Relaxed structures: CaMgNiGa2

Hydrostatic pressure was applied to CaMgNiGa2. The atoms and the lattice relaxed at each pressure.

CaMgNiGa2 (P4/mmm), unstable to distortion according to a learned potential, relaxed in r2SCAN (VASP):
{"group": "P4/mmm", "cell": {"a": 4.587, "c": 4.702}, "sites": [["Ca", "1a", 0, 0, 0], ["Ga", "2e", 0, 0.5, 0.5], ["Mg", "1c", 0.5, 0.5, 0], ["Ni", "1d", 0.5, 0.5, 0.5]]}

CaMgNiGa2 (P4/mmm), unstable to distortion according to a learned potential, relaxed in OFR2 (VASP):
{"group": "P4/mmm", "cell": {"a": 4.556, "c": 4.679}, "sites": [["Ca", "1a", 0, 0, 0], ["Ga", "2e", 0, 0.5, 0.5], ["Mg", "1c", 0.5, 0.5, 0], ["Ni", "1d", 0.5, 0.5, 0.5]]}

CaMgNiGa2 (P4/mmm), unstable to distortion according to a learned potential, relaxed in LDA (SIESTA):
{"group": "P4/mmm", "cell": {"a": 4.526, "c": 4.632}, "sites": [["Ca", "1a", 0, 0, 0], ["Ga", "2e", 0, 0.5, 0.5], ["Mg", "1c", 0.5, 0.5, 0], ["Ni", "1d", 0.5, 0.5, 0.5]]}

CaMgNiGa2 (P4/mmm), at 1.5 GPa, relaxed in r2SCAN (VASP):
{"group": "P4/mmm", "cell": {"a": 4.556, "c": 4.664}, "sites": [["Ca", "1a", 0, 0, 0], ["Ga", "2e", 0, 0.5, 0.5], ["Mg", "1c", 0.5, 0.5, 0], ["Ni", "1d", 0.5, 0.5, 0.5]]}

CaMgNiGa2 (P4/mmm), at 1.5 GPa, relaxed in PBEsol (GPAW):
{"group": "P4/mmm", "cell": {"a": 4.546, "c": 4.673}, "sites": [["Ca", "1a", 0, 0, 0], ["Ga", "2e", 0, 0.5, 0.5], ["Mg", "1c", 0.5, 0.5, 0], ["Ni", "1d", 0.5, 0.5, 0.5]]}

CaMgNiGa2 (P4/mmm), at 1.5 GPa, relaxed in OFR2 (VASP):
{"group": "P4/mmm", "cell": {"a": 4.526, "c": 4.641}, "sites": [["Ca", "1a", 0, 0, 0], ["Ga", "2e", 0, 0.5, 0.5], ["Mg", "1c", 0.5, 0.5, 0], ["Ni", "1d", 0.5, 0.5, 0.5]]}

CaMgNiGa2 (P4/mmm), at 1.5 GPa, relaxed in LDA (SIESTA):
{"group": "P4/mmm", "cell": {"a": 4.498, "c": 4.595}, "sites": [["Ca", "1a", 0, 0, 0], ["Ga", "2e", 0, 0.5, 0.5], ["Mg", "1c", 0.5, 0.5, 0], ["Ni", "1d", 0.5, 0.5, 0.5]]}

CaMgNiGa2 (P4/mmm), at 3 GPa, relaxed in r2SCAN (VASP):
{"group": "P4/mmm", "cell": {"a": 4.528, "c": 4.628}, "sites": [["Ca", "1a", 0, 0, 0], ["Ga", "2e", 0, 0.5, 0.5], ["Mg", "1c", 0.5, 0.5, 0], ["Ni", "1d", 0.5, 0.5, 0.5]]}

CaMgNiGa2 (P4/mmm), at 3 GPa, relaxed in PBEsol (GPAW):
{"group": "P4/mmm", "cell": {"a": 4.518, "c": 4.635}, "sites": [["Ca", "1a", 0, 0, 0], ["Ga", "2e", 0, 0.5, 0.5], ["Mg", "1c", 0.5, 0.5, 0], ["Ni", "1d", 0.5, 0.5, 0.5]]}

CaMgNiGa2 (P4/mmm), at 3 GPa, relaxed in OFR2 (VASP):
{"group": "P4/mmm", "cell": {"a": 4.5, "c": 4.606}, "sites": [["Ca", "1a", 0, 0, 0], ["Ga", "2e", 0, 0.5, 0.5], ["Mg", "1c", 0.5, 0.5, 0], ["Ni", "1d", 0.5, 0.5, 0.5]]}

CaMgNiGa2 (P4/mmm), at 3 GPa, relaxed in LDA (SIESTA):
{"group": "P4/mmm", "cell": {"a": 4.472, "c": 4.561}, "sites": [["Ca", "1a", 0, 0, 0], ["Ga", "2e", 0, 0.5, 0.5], ["Mg", "1c", 0.5, 0.5, 0], ["Ni", "1d", 0.5, 0.5, 0.5]]}

CaMgNiGa2 (P4/mmm), at 6 GPa, relaxed in r2SCAN (VASP):
{"group": "P4/mmm", "cell": {"a": 4.478, "c": 4.562}, "sites": [["Ca", "1a", 0, 0, 0], ["Ga", "2e", 0, 0.5, 0.5], ["Mg", "1c", 0.5, 0.5, 0], ["Ni", "1d", 0.5, 0.5, 0.5]]}

CaMgNiGa2 (P4/mmm), at 6 GPa, relaxed in PBEsol (GPAW):
{"group": "P4/mmm", "cell": {"a": 4.469, "c": 4.568}, "sites": [["Ca", "1a", 0, 0, 0], ["Ga", "2e", 0, 0.5, 0.5], ["Mg", "1c", 0.5, 0.5, 0], ["Ni", "1d", 0.5, 0.5, 0.5]]}

CaMgNiGa2 (P4/mmm), at 6 GPa, relaxed in OFR2 (VASP):
{"group": "P4/mmm", "cell": {"a": 4.453, "c": 4.544}, "sites": [["Ca", "1a", 0, 0, 0], ["Ga", "2e", 0, 0.5, 0.5], ["Mg", "1c", 0.5, 0.5, 0], ["Ni", "1d", 0.5, 0.5, 0.5]]}

CaMgNiGa2 (P4/mmm), at 6 GPa, relaxed in LDA (SIESTA):
{"group": "P4/mmm", "cell": {"a": 4.427, "c": 4.502}, "sites": [["Ca", "1a", 0, 0, 0], ["Ga", "2e", 0, 0.5, 0.5], ["Mg", "1c", 0.5, 0.5, 0], ["Ni", "1d", 0.5, 0.5, 0.5]]}
